Relaxed structures: InGaSbAs

Films of InGaSbAs with (11-20) faces were cut to different thicknesses. Each has the bulk's composition, and bare surfaces. The in-plane lattice was held at the bulk's, and all atoms relaxed.

The (11-20) surface of InGaSbAs (R3m), 4.4 Å film, relaxed in PBE:
8
Lattice="7.6546 -0.0004 0 -2.511 7.167 0 0 0 15.1922" pbc="T T F"
Sb -0.953 6.201 6.004
As 3.952 2.482 6.49
Ga 3.669 0.126 7.262
In 6.16 3.731 7.329
In 7.416 0.148 7.864
Ga 2.414 3.71 7.93
As 2.696 6.066 8.702
Sb 0.303 2.618 9.188

The (11-20) surface of InGaSbAs (R3m), 6.6 Å film, relaxed in PBE:
12
Lattice="7.6546 -0.0004 0 -2.511 7.167 0 0 0 17.3844" pbc="T T F"
Sb -1.155 6.412 6.071
As 3.728 2.592 6.459
In 6.131 3.698 6.8
Ga 3.697 0.156 7.049
Sb 0.286 2.622 8.692
Ga 2.881 3.431 8.692
As 2.691 6.083 8.692
In -2.341 6.941 8.692
Ga 3.697 0.156 10.336
In 6.131 3.698 10.584
As 3.728 2.592 10.926
Sb -1.155 6.412 11.313

The (11-20) surface of InGaSbAs (R3m), 8.8 Å film, relaxed in PBE:
16
Lattice="7.6546 -0.0004 0 -2.511 7.167 0 0 0 19.5766" pbc="T T F"
Sb -1.105 6.38 5.914
As 3.729 2.604 6.583
In 6.109 3.775 6.963
Ga 3.612 0.159 7.156
In 5.172 7.034 8.357
Ga 2.78 3.515 8.718
As 2.638 6.131 8.729
Sb 0.212 2.651 8.848
Sb -1.043 6.235 10.728
As 3.893 2.548 10.847
Ga 1.525 7.098 10.859
In 6.427 3.451 11.22
Ga 2.356 3.742 12.42
In 7.365 0.192 12.614
As 2.473 6.188 12.993
Sb 0.15 2.796 13.663
